Relaxed structures: VPt2SSe5

Sheets with different numbers of layers were taken from layered VPt2SSe5, stacked as in the bulk. Each sheet stands free in vacuum, and its atoms and in-plane lattice relaxed.

VPt2SSe5 (Cm), spin-polarized, relaxed in rVV10:
{"group": "Cm", "cell": {"a": 12.953, "b": 3.703, "c": 8.236, "beta": 101.92}, "sites": [["Pt", "2a", 0.1674, 0.5, 0.3322], ["Pt", "2a", 0.3419, 0, 0.6906], ["S", "2a", 0.3026, 0.5, 0.8748], ["Se", "2a", 0.0427, 0.5, 0.8019], ["Se", "2a", 0.1475, 0, 0.5358], ["Se", "2a", 0.1838, 0, 0.1288], ["Se", "2a", 0.3622, 0.5, 0.4834], ["Se", "2a", 0.4729, 0, 0.1875], ["V", "2a", 0.4791, 0.5, 0.965]]}

A sheet of VPt2SSe5 (Cm), 1 layer, spin-polarized, relaxed in r2SCAN+D3(BJ):
9
Lattice="9.2638 -0.0025 0 -0.6975 3.529 0 0 0 16.0796" pbc="T T F"
Se 8.001 1.581 6.422
Se 1.949 0.385 6.78
Se 4.713 2.765 6.791
Pt 6.139 1.213 8.114
Pt 2.63 2.353 8.123
V 8.228 3.46 8.053
Se 0.532 1.939 9.382
Se 4.057 0.802 9.484
S 6.583 3.135 9.552

A sheet of VPt2SSe5 (Cm), 1 layer, spin-polarized, relaxed in rVV10:
9
Lattice="9.4509 0.0069 0 -0.708 3.5822 0 0 0 16.0796" pbc="T T F"
Se 8.184 1.618 6.406
Se 1.974 0.39 6.755
Se 4.802 2.81 6.757
Pt 6.267 1.239 8.112
Pt 2.68 2.391 8.125
V 8.391 3.519 8.063
Se 0.539 1.968 9.402
Se 4.144 0.819 9.512
S 6.735 3.192 9.572

A sheet of VPt2SSe5 (Cm), 2 layers, spin-polarized, relaxed in r2SCAN+D3(BJ):
18
Lattice="9.2798 -0.0048 0 -0.6996 3.5396 0 0 0 21.6468" pbc="T T F"
Se 8.048 1.591 6.347
Se 1.962 0.388 6.672
Se 4.749 2.778 6.695
Pt 6.176 1.221 8.023
Pt 2.654 2.363 8.01
V 8.268 3.473 7.973
Se 4.067 0.804 9.347
Se 0.567 1.951 9.296
S 6.62 3.147 9.464
Se 4.51 2.73 12.145
Se 1.92 0.379 12.436
Se 7.693 1.521 12.426
Pt 8.395 3.498 13.742
V 5.424 1.072 13.757
Pt 2.626 2.358 13.783
Se 0.526 1.943 15.111
Se 6.321 3.088 15.05
S 3.761 0.743 15.233

A sheet of VPt2SSe5 (Cm), 2 layers, spin-polarized, relaxed in rVV10:
18
Lattice="9.4912 0.0052 0 -0.7117 3.6007 0 0 0 21.6468" pbc="T T F"
Se 8.226 1.626 6.371
Se 1.964 0.388 6.689
Se 4.821 2.824 6.705
V 8.43 3.537 8.015
Pt 6.294 1.244 8.062
Pt 2.683 2.401 8.054
Se 4.132 0.817 9.412
Se 0.55 1.979 9.361
S 6.775 3.21 9.52
Se 4.667 2.793 12.104
Se 1.981 0.392 12.349
Se 7.875 1.556 12.363
V 5.569 1.101 13.744
Pt 2.715 2.407 13.734
Pt 8.611 3.573 13.693
Se 6.495 3.154 15.035
Se 0.57 1.983 15.087
S 3.885 0.768 15.212
